Relaxed structures from a DFT study of Ta on Ge's site in GeSe (Pnma)

They can include metastable forms and reference structures, such as a clean host or a free molecule. Learned potentials proposed many of the starting structures, and made any amorphous part.

A periodic cell (Ge23Se24Ta, charge +3), relaxed in r2SCAN+rVV10:
48
Lattice="0 -3.7969 -9.0978 0 -11.3908 0 -10.9665 0 -4.5489" pbc="T T T"
Se -9.521 -12.346 -11.788
Se -9.501 -4.679 -11.708
Se -9.285 -8.518 -11.52
Ge -7.056 -12.372 -10.847
Ge -6.865 -8.48 -10.775
Ge -7.057 -4.613 -10.703
Ge -1.342 -8.647 -9.353
Se -7.338 -10.442 -9.185
Se -7.291 -6.57 -9.078
Se -7.595 -2.726 -9.12
Se -3.751 -12.475 -8.958
Se -3.837 -8.608 -8.98
Se -3.698 -4.779 -8.999
Ge -9.745 -10.376 -8.454
Ge -9.766 -6.582 -8.406
Ge -10.148 -2.798 -8.226
Ge -4.104 -10.534 -7.296
Ge -4.044 -6.699 -7.285
Ge -3.965 -2.956 -7.272
Se -1.585 -10.451 -6.863
Se -1.527 -6.705 -6.858
Se -1.347 -2.851 -6.916
Se -9.302 -4.712 -6.766
Se -9.434 -12.127 -6.577
Se -9.42 -8.589 -6.628
Ge -6.73 -4.623 -6.3
Ge -6.877 -12.199 -6.208
Ge -6.852 -8.529 -6.214
Ge -0.852 -4.824 -5.29
Ge -1.026 -12.293 -5.232
Ge -1.248 -8.584 -5.139
Se -3.543 -12.488 -4.634
Se -3.756 -8.577 -4.594
Se -6.999 -6.553 -4.612
Se -7.059 -2.758 -4.564
Se -7.448 -10.382 -4.532
Se -3.333 -4.786 -4.424
Ta -10.111 -10.452 -4.258
Ge -9.505 -6.463 -4.263
Ge -9.544 -2.961 -4.201
Ge -4.223 -10.563 -3.055
Ge -4.025 -6.688 -2.866
Ge -3.956 -2.89 -2.88
Se -1.782 -10.477 -2.356
Se -1.563 -6.736 -2.051
Se -1.513 -2.849 -1.981
Ge -1.388 -8.737 -0.596
Ge -1.367 -0.794 -0.588

A periodic cell (Ge23Se24Ta, charge +1), relaxed in r2SCAN+rVV10:
48
Lattice="0 -3.7969 -9.0978 0 -11.3908 0 -10.9665 0 -4.5489" pbc="T T T"
Ta -10.179 -14.274 -13.223
Se -9.469 -12.329 -11.641
Se -9.478 -4.744 -11.588
Se -9.251 -8.528 -11.418
Ge -7.022 -12.376 -10.819
Ge -6.823 -8.479 -10.733
Ge -7.049 -4.615 -10.67
Ge -1.306 -8.605 -9.452
Se -7.273 -10.442 -9.141
Se -7.509 -2.726 -9.056
Se -3.665 -12.453 -8.986
Se -3.805 -8.576 -8.996
Se -7.226 -6.571 -9.025
Se -3.607 -4.738 -9.036
Ge -9.72 -10.389 -8.491
Ge -9.717 -6.587 -8.448
Ge -10.044 -2.787 -8.255
Ge -4.081 -10.519 -7.338
Ge -4.013 -6.646 -7.32
Ge -3.963 -2.933 -7.33
Se -1.349 -2.845 -6.871
Se -1.585 -10.422 -6.821
Se -1.52 -6.689 -6.845
Se -9.35 -4.724 -6.774
Se -9.422 -8.563 -6.729
Se -9.434 -12.119 -6.61
Ge -6.809 -4.626 -6.307
Ge -6.886 -12.198 -6.178
Ge -6.881 -8.53 -6.211
Ge -1.102 -12.258 -5.163
Ge -0.876 -4.815 -5.238
Ge -1.295 -8.566 -5.088
Se -3.652 -12.486 -4.679
Se -3.826 -8.519 -4.644
Se -7.065 -6.556 -4.615
Se -7.131 -2.774 -4.565
Se -7.508 -10.369 -4.529
Se -3.392 -4.777 -4.438
Ge -9.556 -6.548 -4.085
Ge -9.61 -2.912 -4.046
Ge -4.259 -10.525 -3.095
Ge -4.057 -6.671 -2.875
Ge -3.946 -2.87 -2.882
Se -1.83 -10.444 -2.448
Se -1.59 -6.742 -2.08
Se -1.491 -2.788 -2.025
Ge -1.261 -8.803 -0.627
Ge -1.234 -0.665 -0.604

A periodic cell (Ge23Se24Ta, charge +1, atomic moments summing to 1.3 μB), relaxed in r2SCAN+rVV10:
48
Lattice="0 -3.7969 -9.0978 0 -11.3908 0 -10.9665 0 -4.5489" pbc="T T T"
Ta -10.192 -14.351 -13.11
Se -9.496 -12.36 -11.552
Se -9.434 -4.791 -11.46
Se -9.252 -8.561 -11.398
Ge -6.982 -12.353 -10.856
Ge -6.773 -8.501 -10.807
Ge -6.935 -4.606 -10.804
Ge -1.288 -8.604 -9.506
Se -7.192 -10.442 -9.164
Se -7.079 -6.55 -9.153
Se -7.333 -2.733 -9.089
Se -3.644 -12.45 -9.032
Se -3.797 -8.586 -9.043
Se -3.661 -4.769 -9.04
Ge -9.645 -10.357 -8.566
Ge -9.573 -6.534 -8.647
Ge -9.808 -2.75 -8.349
Ge -4.109 -10.526 -7.388
Ge -4 -2.921 -7.364
Ge -4.086 -6.705 -7.349
Se -9.34 -8.442 -6.935
Se -9.283 -4.729 -6.85
Se -1.624 -10.456 -6.807
Se -1.602 -6.691 -6.794
Se -1.427 -2.898 -6.819
Se -9.39 -12.141 -6.685
Ge -6.893 -8.525 -6.223
Ge -6.795 -4.665 -6.247
Ge -6.881 -12.184 -6.141
Ge -1.171 -12.307 -5.144
Ge -1.332 -8.578 -5.092
Ge -1.139 -4.855 -5.092
Se -3.719 -12.468 -4.621
Se -3.835 -8.57 -4.586
Se -7.142 -6.59 -4.592
Se -7.592 -10.351 -4.544
Se -3.631 -4.791 -4.454
Se -7.152 -2.78 -4.542
Ge -9.622 -6.583 -4.05
Ge -9.618 -2.92 -4.002
Ge -4.227 -10.542 -2.986
Ge -4.105 -6.716 -2.833
Ge -4.029 -2.879 -2.837
Se -1.749 -10.484 -2.414
Se -1.593 -6.701 -2.155
Se -1.515 -2.825 -2.084
Ge -1.234 -8.726 -0.668
Ge -1.301 -0.787 -0.623

A periodic cell (Ge23Se24Ta, charge -1, atomic moments summing to 1.2 μB), relaxed in r2SCAN+rVV10:
48
Lattice="0 -3.7969 -9.0978 0 -11.3908 0 -10.9665 0 -4.5489" pbc="T T T"
Ge -9.786 -10.378 -13.089
Ge -9.856 -6.65 -13.065
Ta -10.339 -14.22 -12.679
Se -9.449 -12.206 -11.354
Se -9.285 -8.524 -11.416
Se -9.448 -4.849 -11.318
Ge -6.892 -12.302 -10.983
Ge -6.889 -4.696 -11.023
Ge -6.766 -8.495 -10.909
Se -7.058 -2.825 -9.291
Se -7.035 -10.425 -9.228
Se -7.015 -6.576 -9.229
Se -3.662 -8.572 -9.052
Se -3.479 -12.423 -9.018
Se -3.454 -4.699 -8.998
Ge -9.504 -6.631 -8.751
Ge -9.527 -10.4 -8.736
Ge -9.526 -2.844 -8.736
Ge -3.978 -10.501 -7.391
Ge -3.939 -6.659 -7.372
Ge -3.952 -2.862 -7.319
Se -9.294 -12.351 -7.08
Se -9.295 -8.514 -7.024
Se -9.272 -4.737 -7.041
Se -1.579 -10.429 -6.679
Se -1.583 -6.638 -6.594
Se -1.51 -2.905 -6.508
Ge -6.869 -4.695 -6.269
Ge -6.97 -12.232 -6.171
Ge -6.961 -8.607 -6.159
Ge -1.338 -12.299 -4.937
Ge -1.405 -8.54 -4.937
Se -3.853 -12.372 -4.552
Se -7.291 -6.606 -4.613
Se -3.937 -4.785 -4.553
Ge -1.403 -4.835 -4.589
Se -7.353 -2.821 -4.61
Se -7.832 -10.442 -4.534
Se -3.925 -8.593 -4.544
Ge -4.142 -10.492 -2.829
Ge -4.179 -6.696 -2.833
Ge -4.091 -2.893 -2.816
Se -1.619 -10.445 -2.423
Se -1.627 -2.867 -2.353
Se -1.696 -6.689 -2.335
Ge -1.253 -4.768 -0.749
Ge -1.056 -8.968 -0.463
Ge -1.052 -0.479 -0.444

A periodic cell (Ge23Se24Ta, charge -3), relaxed in r2SCAN+rVV10:
48
Lattice="0 -3.7969 -9.0978 0 -11.3908 0 -10.9665 0 -4.5489" pbc="T T T"
Ge -9.778 -10.404 -13.08
Ge -9.964 -6.584 -13.047
Ta -10.307 -14.246 -12.61
Se -9.284 -8.53 -11.421
Se -9.452 -12.196 -11.342
Se -9.429 -4.873 -11.301
Ge -6.834 -4.736 -11.074
Ge -6.846 -12.317 -11.036
Ge -6.772 -8.507 -10.917
Ge -0.937 -4.207 -9.459
Ge -0.991 -12.847 -9.44
Se -7.029 -2.844 -9.356
Se -7.036 -10.452 -9.254
Se -7.007 -6.589 -9.239
Se -3.718 -8.565 -9.019
Se -3.381 -4.673 -8.964
Se -3.439 -12.425 -8.898
Ge -9.544 -10.426 -8.798
Ge -9.514 -6.631 -8.821
Ge -9.5 -2.85 -8.8
Ge -3.982 -10.506 -7.315
Ge -3.934 -6.61 -7.347
Ge -3.927 -2.882 -7.237
Se -9.317 -12.373 -7.129
Se -9.317 -8.514 -7.068
Se -9.313 -4.748 -7.083
Se -1.587 -10.418 -6.611
Se -1.587 -6.64 -6.571
Se -1.437 -2.871 -6.451
Ge -6.912 -4.703 -6.312
Ge -6.998 -12.222 -6.202
Ge -7.007 -8.652 -6.184
Ge -1.456 -8.54 -4.85
Ge -1.39 -12.281 -4.84
Se -7.444 -2.82 -4.674
Se -3.908 -12.356 -4.558
Se -3.985 -8.56 -4.57
Se -7.305 -6.626 -4.639
Se -3.968 -4.752 -4.575
Ge -1.433 -4.777 -4.56
Se -7.851 -10.466 -4.505
Ge -4.219 -6.679 -2.856
Ge -4.217 -10.443 -2.776
Ge -4.147 -2.87 -2.826
Se -1.733 -10.41 -2.4
Se -1.691 -2.876 -2.372
Se -1.765 -6.717 -2.294
Ge -1.343 -4.781 -0.753

A periodic cell (Ge23Se24Ta, charge -2, atomic moments summing to 0.6 μB), relaxed in r2SCAN+rVV10:
48
Lattice="0 -3.7969 -9.0978 0 -11.3908 0 -10.9665 0 -4.5489" pbc="T T T"
Ge -9.746 -10.382 -13.109
Ge -9.819 -6.64 -13.09
Ta -10.335 -14.236 -12.604
Se -9.272 -8.52 -11.436
Se -9.474 -12.177 -11.348
Se -9.428 -4.883 -11.323
Ge -6.916 -12.298 -11.018
Ge -6.873 -4.707 -11.048
Ge -6.762 -8.496 -10.901
Ge -1.019 -12.863 -9.481
Se -7.082 -2.826 -9.336
Se -7.062 -10.427 -9.237
Se -7.012 -6.579 -9.227
Se -3.481 -12.446 -8.982
Se -3.716 -8.568 -9.046
Se -3.442 -4.681 -8.981
Ge -9.5 -6.63 -8.767
Ge -9.548 -10.399 -8.711
Ge -9.535 -2.855 -8.749
Ge -4.01 -10.519 -7.386
Ge -3.976 -6.621 -7.377
Ge -3.986 -2.887 -7.313
Se -9.305 -12.373 -7.078
Se -9.293 -8.492 -7.009
Se -9.27 -4.742 -7.041
Se -1.61 -10.433 -6.675
Se -1.613 -6.63 -6.595
Se -1.478 -2.893 -6.467
Ge -6.85 -4.713 -6.299
Ge -6.972 -12.194 -6.183
Ge -6.969 -8.643 -6.149
Ge -1.427 -8.532 -4.953
Ge -1.373 -12.282 -4.899
Se -7.329 -2.813 -4.652
Se -3.886 -12.369 -4.55
Se -7.263 -6.62 -4.613
Ge -1.415 -4.81 -4.559
Se -7.833 -10.45 -4.479
Se -3.943 -8.587 -4.529
Se -3.946 -4.769 -4.548
Ge -4.172 -10.488 -2.809
Ge -4.169 -6.684 -2.825
Ge -4.117 -2.887 -2.813
Se -1.646 -10.421 -2.403
Se -1.657 -2.876 -2.363
Se -1.707 -6.699 -2.313
Ge -1.31 -4.773 -0.741
Ge -0.945 -0.398 -0.445

A periodic cell (Ge23Se24Ta, atomic moments summing to 0.6 μB), relaxed in r2SCAN+rVV10:
48
Lattice="0 -3.7969 -9.0978 0 -11.3908 0 -10.9665 0 -4.5489" pbc="T T T"
Ge -9.757 -10.36 -13.124
Ge -9.79 -6.693 -13.094
Ta -10.321 -14.239 -12.645
Se -9.493 -12.219 -11.4
Se -9.279 -8.531 -11.423
Se -9.442 -4.85 -11.371
Ge -6.923 -12.298 -10.959
Ge -6.895 -4.671 -10.989
Ge -6.764 -8.49 -10.912
Se -7.102 -2.807 -9.274
Se -7.067 -10.421 -9.233
Se -7.026 -6.572 -9.229
Se -3.473 -12.436 -9.088
Se -3.674 -8.569 -9.051
Se -3.496 -4.7 -9.007
Ge -9.537 -10.399 -8.678
Ge -9.498 -6.619 -8.717
Ge -9.562 -2.843 -8.675
Ge -4.009 -10.52 -7.436
Ge -3.987 -6.66 -7.368
Ge -4.007 -2.841 -7.386
Se -9.308 -12.349 -7.022
Se -9.292 -8.494 -6.994
Se -9.253 -4.733 -6.995
Se -1.609 -10.431 -6.709
Se -1.61 -6.63 -6.593
Se -1.525 -2.916 -6.578
Ge -6.831 -4.691 -6.251
Ge -6.961 -12.204 -6.152
Ge -6.945 -8.612 -6.147
Ge -1.33 -12.292 -4.991
Ge -1.417 -8.547 -4.971
Se -7.262 -6.61 -4.609
Ge -1.404 -4.867 -4.598
Se -7.304 -2.804 -4.597
Se -3.834 -12.386 -4.549
Se -7.827 -10.434 -4.509
Se -3.926 -8.591 -4.521
Se -3.921 -4.755 -4.514
Ge -4.128 -10.507 -2.848
Ge -4.158 -6.684 -2.815
Ge -4.071 -2.868 -2.785
Se -1.574 -10.474 -2.426
Se -1.662 -6.667 -2.358
Se -1.59 -2.839 -2.298
Ge -1.249 -4.768 -0.719
Ge -1.051 -8.998 -0.505
Ge -1.08 -0.544 -0.483

A periodic cell (Ge23Se24Ta, atomic moments summing to 1.9 μB), relaxed in r2SCAN+rVV10:
48
Lattice="0 -3.7969 -9.0978 0 -11.3908 0 -10.9665 0 -4.5489" pbc="T T T"
Ge -9.692 -6.653 -13.099
Ta -10.4 -14.215 -12.822
Se -9.458 -12.236 -11.419
Se -9.256 -8.525 -11.44
Se -9.449 -4.801 -11.389
Ge -6.938 -12.314 -10.98
Ge -6.903 -4.681 -11.009
Ge -6.761 -8.499 -10.88
Ge -1.253 -8.536 -9.533
Se -7.121 -2.823 -9.291
Se -7.09 -10.429 -9.229
Se -7.025 -6.57 -9.223
Se -3.632 -12.396 -8.953
Se -3.739 -8.552 -8.993
Se -3.582 -4.72 -9.006
Ge -9.564 -10.406 -8.705
Ge -9.507 -6.608 -8.723
Ge -9.566 -2.867 -8.694
Ge -4.088 -10.466 -7.307
Ge -4.061 -6.639 -7.336
Ge -4.013 -2.892 -7.312
Se -9.302 -12.356 -7.056
Se -9.311 -8.501 -7.006
Se -9.236 -4.74 -6.996
Se -1.632 -10.412 -6.691
Se -1.625 -6.638 -6.677
Se -1.51 -2.859 -6.628
Ge -6.815 -4.694 -6.286
Ge -6.954 -12.205 -6.187
Ge -6.956 -8.616 -6.178
Ge -1.283 -12.258 -4.98
Ge -1.367 -8.529 -4.971
Ge -1.225 -4.819 -4.921
Se -7.823 -10.437 -4.568
Se -7.182 -6.607 -4.608
Se -7.237 -2.811 -4.614
Se -3.787 -12.4 -4.524
Se -3.87 -8.52 -4.511
Se -3.717 -4.754 -4.372
Ge -9.641 -6.583 -4.035
Ge -4.223 -10.473 -2.872
Ge -4.098 -6.682 -2.728
Ge -4.007 -2.834 -2.712
Se -1.726 -10.42 -2.356
Se -1.59 -6.697 -2.09
Se -1.509 -2.781 -2.105
Ge -1.173 -0.724 -0.575
Ge -1.226 -8.738 -0.546

A periodic cell (Ge23Se24Ta, charge +2, atomic moments summing to 0.7 μB), relaxed in r2SCAN+rVV10:
48
Lattice="0 -3.7969 -9.0978 0 -11.3908 0 -10.9665 0 -4.5489" pbc="T T T"
Se -9.483 -12.324 -11.705
Se -9.488 -4.728 -11.647
Se -9.277 -8.521 -11.474
Ge -7.041 -12.366 -10.838
Ge -6.848 -8.48 -10.769
Ge -7.064 -4.615 -10.7
Ge -1.349 -8.623 -9.379
Se -7.306 -10.435 -9.169
Se -7.259 -6.576 -9.063
Se -7.537 -2.724 -9.08
Se -3.735 -12.473 -8.961
Se -3.851 -8.595 -8.987
Se -3.673 -4.766 -9.011
Ge -9.73 -10.389 -8.476
Ge -9.734 -6.591 -8.432
Ge -10.045 -2.794 -8.267
Ge -4.105 -10.53 -7.307
Ge -4.05 -6.683 -7.294
Ge -3.953 -2.955 -7.283
Se -1.589 -10.444 -6.858
Se -1.538 -6.707 -6.86
Se -1.331 -2.854 -6.909
Se -9.328 -4.725 -6.781
Se -9.427 -8.591 -6.674
Se -9.415 -12.141 -6.618
Ge -6.778 -4.636 -6.318
Ge -6.866 -12.21 -6.198
Ge -6.868 -8.538 -6.211
Ge -0.839 -4.834 -5.28
Ge -1.02 -12.287 -5.222
Ge -1.261 -8.58 -5.132
Se -3.568 -12.488 -4.656
Se -3.778 -8.565 -4.615
Se -7.043 -6.56 -4.621
Se -7.094 -2.778 -4.577
Se -7.482 -10.389 -4.537
Se -3.356 -4.785 -4.434
Ta -10.146 -10.452 -4.222
Ge -9.541 -6.514 -4.168
Ge -9.576 -2.932 -4.128
Ge -4.233 -10.562 -3.077
Ge -4.05 -6.679 -2.884
Ge -3.961 -2.885 -2.893
Se -1.807 -10.462 -2.382
Se -1.588 -6.73 -2.064
Se -1.515 -2.831 -2.012
Ge -1.364 -8.74 -0.612
Ge -1.333 -0.773 -0.615

A periodic cell (Ge23Se24Ta, charge +3), relaxed in r2SCAN+rVV10:
48
Lattice="0 -3.7969 -9.0978 0 -11.3908 0 -10.9665 0 -4.5489" pbc="T T T"
Se -9.373 -12.417 -11.931
Se -9.305 -4.538 -11.887
Se -9.255 -8.49 -11.568
Ge -7.001 -12.351 -10.786
Ge -6.855 -8.518 -10.777
Ge -6.896 -4.575 -10.662
Ge -1.414 -12.346 -9.505
Ge -1.328 -8.604 -9.526
Ge -1.454 -4.768 -9.46
Se -3.905 -12.367 -9.093
Se -7.408 -10.422 -9.144
Se -3.82 -8.592 -9.069
Se -7.243 -6.592 -9.096
Se -7.673 -2.742 -9.13
Se -3.946 -4.807 -9.049
Ge -9.721 -6.567 -8.543
Ge -9.821 -10.394 -8.386
Ge -10.446 -3.061 -8.393
Ge -4.112 -10.479 -7.374
Ge -4.125 -6.737 -7.37
Ge -4.226 -2.868 -7.4
Se -1.614 -10.457 -6.835
Se -1.614 -6.664 -6.775
Se -9.387 -4.772 -6.831
Se -1.729 -2.845 -6.841
Se -9.282 -8.58 -6.612
Ge -6.862 -12.413 -6.475
Se -9.419 -12.141 -6.486
Ge -6.774 -4.612 -6.454
Ge -6.647 -8.286 -6.396
Ge -1.285 -12.332 -5.173
Ge -1.341 -4.712 -5.211
Ge -1.242 -8.598 -5.107
Se -6.687 -10.4 -4.749
Se -6.97 -6.495 -4.688
Se -7.023 -2.804 -4.684
Ta -9.056 -10.384 -4.63
Se -3.691 -12.371 -4.479
Se -3.688 -4.8 -4.495
Se -3.67 -8.597 -4.439
Ge -9.492 -6.481 -4.275
Ge -9.503 -2.873 -4.221
Ge -4.086 -2.905 -2.871
Ge -4.02 -10.496 -2.761
Ge -4.039 -6.708 -2.774
Se -1.61 -10.491 -2.091
Se -1.592 -6.673 -2.143
Se -1.632 -2.881 -2.113

A periodic cell (Ge23Se24Ta, charge +1, atomic moments summing to 1.3 μB), relaxed in r2SCAN+rVV10:
48
Lattice="0 -3.7969 -9.0978 0 -11.3908 0 -10.9665 0 -4.5489" pbc="T T T"
Ta -10.253 -14.099 -13.044
Se -9.42 -12.209 -11.52
Se -9.523 -4.689 -11.489
Se -9.277 -8.44 -11.418
Ge -6.911 -12.256 -10.923
Ge -6.986 -4.661 -10.867
Ge -6.806 -8.422 -10.792
Ge -1.302 -8.544 -9.507
Se -7.187 -10.379 -9.186
Se -7.193 -2.759 -9.229
Se -7.167 -6.544 -9.086
Se -3.759 -12.44 -8.975
Se -3.794 -8.574 -9.016
Se -3.596 -4.745 -9.043
Ge -9.649 -10.401 -8.595
Ge -9.638 -2.825 -8.619
Ge -9.651 -6.608 -8.493
Ge -4.083 -6.646 -7.361
Ge -4.112 -10.489 -7.323
Ge -3.985 -2.948 -7.33
Se -9.313 -12.323 -6.977
Se -9.29 -4.681 -6.901
Se -1.628 -10.415 -6.779
Se -1.603 -6.682 -6.806
Se -1.406 -2.82 -6.8
Se -9.445 -8.589 -6.744
Ge -6.816 -4.655 -6.28
Ge -6.891 -12.214 -6.204
Ge -6.942 -8.572 -6.15
Ge -0.979 -4.844 -5.171
Ge -1.201 -12.253 -5.101
Ge -1.341 -8.546 -5.072
Se -3.726 -12.44 -4.624
Se -3.858 -8.563 -4.575
Se -7.134 -6.556 -4.592
Se -7.203 -2.77 -4.587
Se -7.661 -10.445 -4.544
Se -3.528 -4.784 -4.415
Ge -9.673 -2.828 -4.053
Ge -9.609 -6.483 -4.04
Ge -4.259 -10.533 -2.988
Ge -4.12 -6.687 -2.84
Ge -4.023 -2.868 -2.828
Se -1.797 -10.441 -2.374
Se -1.627 -6.736 -2.069
Se -1.534 -2.815 -2.129
Ge -1.195 -0.789 -0.651
Ge -1.378 -8.734 -0.585

A periodic cell (Ge23Se24Ta, charge +1, atomic moments summing to 1.3 μB), relaxed in r2SCAN+rVV10:
48
Lattice="0 -3.7969 -9.0978 0 -11.3908 0 -10.9665 0 -4.5489" pbc="T T T"
Ta -10.268 -14.124 -13.037
Se -9.424 -12.206 -11.526
Se -9.289 -8.476 -11.452
Se -9.529 -4.73 -11.476
Ge -6.945 -12.28 -10.915
Ge -6.996 -4.701 -10.881
Ge -6.825 -8.465 -10.819
Ge -1.377 -12.529 -9.664
Ge -1.316 -8.555 -9.487
Se -7.188 -10.397 -9.185
Se -7.223 -2.803 -9.244
Se -7.172 -6.592 -9.104
Se -3.803 -8.57 -8.988
Se -3.592 -4.756 -9.033
Se -3.746 -12.431 -8.942
Ge -9.655 -10.43 -8.597
Ge -9.673 -2.851 -8.61
Ge -9.647 -6.632 -8.511
Ge -4.115 -10.478 -7.283
Ge -4.063 -6.642 -7.337
Ge -3.952 -2.956 -7.298
Se -9.311 -12.352 -6.975
Se -9.282 -4.712 -6.904
Se -1.629 -10.425 -6.761
Se -9.429 -8.613 -6.753
Se -1.605 -6.699 -6.764
Se -1.402 -2.835 -6.764
Ge -6.802 -4.675 -6.303
Ge -6.896 -12.255 -6.203
Ge -6.939 -8.599 -6.15
Ge -1.176 -12.259 -5.082
Ge -0.993 -4.842 -5.128
Ge -1.365 -8.562 -5.021
Se -3.702 -12.448 -4.601
Se -3.88 -8.549 -4.557
Se -7.12 -6.574 -4.6
Se -7.202 -2.812 -4.6
Se -7.657 -10.471 -4.537
Se -3.536 -4.787 -4.4
Ge -9.599 -6.507 -4.088
Ge -9.685 -2.856 -4.059
Ge -4.259 -10.536 -2.968
Ge -4.136 -6.679 -2.806
Ge -4 -2.872 -2.807
Se -1.799 -10.437 -2.364
Se -1.527 -2.828 -2.124
Se -1.648 -6.737 -2.047
Ge -1.193 -0.788 -0.647

A periodic cell (Ge47Se48Ta, charge +3), relaxed in r2SCAN+rVV10:
96
Lattice="-10.9665 0 9.0978 10.9665 0 9.0978 0 11.3908 9.0978" pbc="T T T"
Se -1.443 0.942 2.217
Ge -1.258 2.904 3.956
Se 3.754 0.948 4.346
Ge 1.262 0.94 5.096
Ge 1.292 4.699 5.094
Ge -4.081 0.941 6.223
Se -1.604 0.94 6.821
Se 1.602 2.813 6.784
Se 1.607 6.575 6.829
Se -1.6 4.753 6.855
Ge 4.103 2.814 7.354
Ge -1.375 2.829 8.541
Ge -1.346 6.626 8.604
Se 3.881 0.95 9.085
Se -3.906 2.832 9.112
Se 3.867 4.688 9.066
Se -3.851 6.645 9.111
Se -7.369 0.956 9.181
Se 7.21 2.812 9.162
Ta -10.008 0.938 9.381
Ge 1.354 8.337 9.511
Ge 1.375 0.95 9.678
Ge 1.358 4.659 9.666
Ge -4.135 0.939 10.819
Ge -4.16 4.738 10.808
Ge 6.868 4.755 10.84
Ge -4.103 8.518 10.844
Ge 6.963 0.942 10.873
Se -9.506 2.807 11.017
Se 1.461 10.481 11.028
Se 1.603 6.59 11.339
Se -1.651 0.939 11.376
Se 1.616 2.817 11.402
Se -1.656 4.717 11.37
Se -1.598 8.482 11.376
Ge -6.938 2.835 11.777
Ge 4.03 10.462 11.771
Ge 4.098 2.844 12.034
Ge 4.089 6.599 11.977
Ge -6.88 6.701 12.005
Ge -1.416 2.828 13.078
Ge -1.324 6.586 13.073
Ge -1.261 10.371 13.052
Se -7.193 4.694 13.542
Se 3.781 8.596 13.529
Se 7.196 2.838 13.624
Se -3.933 2.867 13.614
Se -3.773 10.436 13.627
Se -3.82 6.604 13.713
Se 7.156 6.668 13.709
Se 3.828 0.953 13.753
Se 3.769 4.716 13.752
Se -7.231 8.579 13.774
Ge 1.304 8.582 14.189
Ge 1.349 0.962 14.338
Ge 1.262 4.769 14.343
Ge -4.333 0.939 15.241
Ge -4.106 4.7 15.4
Ge 6.888 4.727 15.357
Ge -4.081 8.545 15.358
Ge 6.851 8.566 15.388
Se -1.776 0.929 15.796
Se 1.629 6.711 15.922
Se 1.61 10.465 15.883
Se -1.545 4.661 16.027
Se -1.601 8.514 15.951
Se 9.414 8.609 16.029
Se 1.583 2.753 16.167
Ge -6.821 6.574 16.454
Ge 4.164 6.721 16.463
Ge 4.111 10.476 16.459
Ge 4.159 2.857 16.605
Ge -6.832 10.45 16.596
Ge -1.371 2.671 17.538
Ge -1.379 10.438 17.638
Ge 9.584 10.586 17.554
Ge -1.349 6.647 17.701
Se 3.875 4.841 18.198
Se -3.854 6.627 18.201
Se -7.1 8.456 18.19
Se 3.875 8.601 18.171
Se -3.909 10.441 18.206
Se 7.195 10.462 18.263
Ge 1.361 4.964 18.615
Ge 1.365 8.633 18.765
Ge -4.169 8.531 19.897
Se 1.601 6.709 20.445
Se -1.594 4.791 20.474
Se -1.659 8.557 20.456
Se 1.611 10.475 20.5
Ge 4.089 10.442 21.148
Ge -1.317 6.698 22.158
Ge -1.419 10.442 22.171
Se -3.934 10.406 22.711
Ge 1.216 8.517 23.459
Se 1.557 10.582 25.295

A periodic cell (Ge47Se48Ta, charge +1, atomic moments summing to 1.3 μB), relaxed in r2SCAN+rVV10:
96
Lattice="-10.9665 0 9.0978 10.9665 0 9.0978 0 11.3908 9.0978" pbc="T T T"
Se -1.431 0.928 2.339
Ge -1.27 2.943 4.029
Se 3.812 0.942 4.399
Ge 1.333 0.948 5.058
Ge 1.314 4.751 5.088
Ge -4.109 0.952 6.239
Se -1.623 0.947 6.835
Se 1.619 2.832 6.763
Se 1.609 6.63 6.809
Se -1.619 4.769 6.868
Ge 4.119 2.839 7.313
Ge -1.39 2.842 8.551
Ge -1.352 6.647 8.613
Se 3.898 0.944 9.027
Se 3.886 4.718 9.029
Se -3.91 2.837 9.107
Se 7.292 2.813 9.14
Se -3.862 6.664 9.111
Se -7.626 1.006 9.158
Ge 1.399 0.943 9.616
Ge 1.383 4.699 9.612
Ge 1.342 8.433 9.597
Ta -10.252 0.876 9.745
Ge -4.141 0.941 10.817
Ge 6.976 0.974 10.846
Ge -4.166 4.746 10.801
Ge 6.864 4.735 10.799
Ge -4.102 8.538 10.847
Se 1.642 2.828 11.33
Se -9.551 2.872 11.269
Se 1.642 6.58 11.314
Se 1.505 10.349 11.268
Se -1.642 0.94 11.353
Se -1.655 4.729 11.356
Se -1.608 8.493 11.399
Ge -6.996 2.829 11.791
Ge 4.044 10.44 11.788
Ge 4.136 2.829 11.914
Ge 4.146 6.635 11.882
Ge -6.879 6.689 11.968
Ge -1.386 2.834 13.053
Ge -1.346 6.586 13.088
Ge -1.268 10.325 13.144
Se 3.834 8.559 13.537
Se 3.863 0.948 13.642
Se -3.903 2.861 13.589
Se 7.179 2.854 13.638
Se -7.169 4.722 13.559
Se 3.889 4.739 13.599
Se -3.791 10.435 13.639
Se -3.849 6.609 13.697
Se 7.145 6.683 13.715
Se -7.186 8.592 13.698
Ge 1.379 4.786 14.106
Ge 1.358 0.985 14.165
Ge 1.344 8.544 14.157
Ge -4.286 0.946 15.233
Ge -4.095 4.692 15.383
Ge 6.857 4.745 15.366
Ge -4.115 8.54 15.36
Ge 6.859 8.589 15.389
Se -1.749 0.94 15.765
Se 1.592 2.9 15.816
Se 1.634 6.653 15.847
Se -1.622 8.521 15.945
Se 1.617 10.452 15.852
Se -1.555 4.673 15.962
Se 9.406 8.632 16.047
Ge -6.843 6.642 16.424
Ge 4.12 6.652 16.437
Ge 4.11 10.439 16.41
Ge 4.036 2.813 16.562
Ge -6.942 10.553 16.598
Ge -1.235 2.673 17.507
Ge -1.392 10.437 17.641
Ge 9.612 10.633 17.564
Ge -1.342 6.622 17.655
Se 3.877 8.56 18.128
Se 3.803 4.787 18.176
Se -3.853 6.616 18.174
Se -7.126 8.524 18.154
Se -3.913 10.45 18.192
Se 7.216 10.483 18.267
Ge 1.299 4.838 18.714
Ge 1.375 8.578 18.709
Ge -4.17 8.525 19.874
Se 1.602 6.704 20.438
Se -1.655 8.547 20.436
Se 1.634 10.448 20.422
Se -1.616 4.791 20.499
Ge 4.119 10.436 21.055
Ge -1.383 10.433 22.142
Ge -1.329 6.702 22.17
Se -3.896 10.412 22.698
Ge 1.259 8.578 23.387
Se 1.525 10.552 25.102
